Relaxed structures: WO3

In WO3, a fraction x of the W atoms was replaced by Mo. Every composition used one cell of 16 atoms with 4 of these sites, and the atoms and the lattice relaxed.

MoO3 (P21/c), relaxed in PBEsol (Quantum ESPRESSO) (doubtful):
{"group": "P2_1/c", "cell": {"a": 5.286, "b": 5.192, "c": 7.767, "beta": 91.37}, "sites": [["Mo", "4e", 0.2433, 0.2238, 0.2094], ["O", "4e", 0.0402, 0.5358, 0.2829], ["O", "4e", 0.2471, 0.1878, 0.4945], ["O", "4e", 0.4687, 0.5302, 0.7183]]}
